Relaxed structures: NaRhS2

In NaRhS2, every Na atom was replaced by Li, Rb or Cs. Each began in the structure of NaRhS2, and the atoms and the lattice relaxed within its symmetry.

NaRhS2 (R-3m), relaxed in PBEsol (VASP):
{"group": "R-3m", "cell": {"a": 3.6, "c": 18.565}, "sites": [["Na", "3a", 0, 0, 0], ["Rh", "3b", 0, 0, 0.5], ["S", "6c", 0, 0, 0.2287]]}

NaRhS2 (R-3m), relaxed in LDA (SIESTA):
{"group": "R-3m", "cell": {"a": 3.571, "c": 18.298}, "sites": [["Na", "3a", 0, 0, 0], ["Rh", "3b", 0, 0, 0.5], ["S", "6c", 0, 0, 0.2301]]}

LiRhS2 (R-3m), relaxed in r2SCAN (VASP):
{"group": "R-3m", "cell": {"a": 3.555, "c": 17.313}, "sites": [["Li", "3a", 0, 0, 0], ["Rh", "3b", 0, 0, 0.5], ["S", "6c", 0, 0, 0.2379]]}

LiRhS2 (R-3m), relaxed in LDA (SIESTA):
{"group": "R-3m", "cell": {"a": 3.524, "c": 16.813}, "sites": [["Li", "3a", 0, 0, 0], ["Rh", "3b", 0, 0, 0.5], ["S", "6c", 0, 0, 0.2379]]}

RbRhS2 (R-3m), relaxed in PBEsol (VASP):
{"group": "R-3m", "cell": {"a": 3.697, "c": 20.674}, "sites": [["Rb", "3a", 0, 0, 0], ["Rh", "3b", 0, 0, 0.5], ["S", "6c", 0, 0, 0.2192]]}

RbRhS2 (R-3m), relaxed in LDA (SIESTA):
{"group": "R-3m", "cell": {"a": 3.67, "c": 20.344}, "sites": [["Rb", "3a", 0, 0, 0], ["Rh", "3b", 0, 0, 0.5], ["S", "6c", 0, 0, 0.2203]]}

CsRhS2 (R-3m), relaxed in PBEsol (VASP):
{"group": "R-3m", "cell": {"a": 3.734, "c": 21.441}, "sites": [["Cs", "3a", 0, 0, 0], ["Rh", "3b", 0, 0, 0.5], ["S", "6c", 0, 0, 0.2162]]}

CsRhS2 (R-3m), relaxed in LDA (SIESTA):
{"group": "R-3m", "cell": {"a": 3.703, "c": 21.137}, "sites": [["Cs", "3a", 0, 0, 0], ["Rh", "3b", 0, 0, 0.5], ["S", "6c", 0, 0, 0.2173]]}
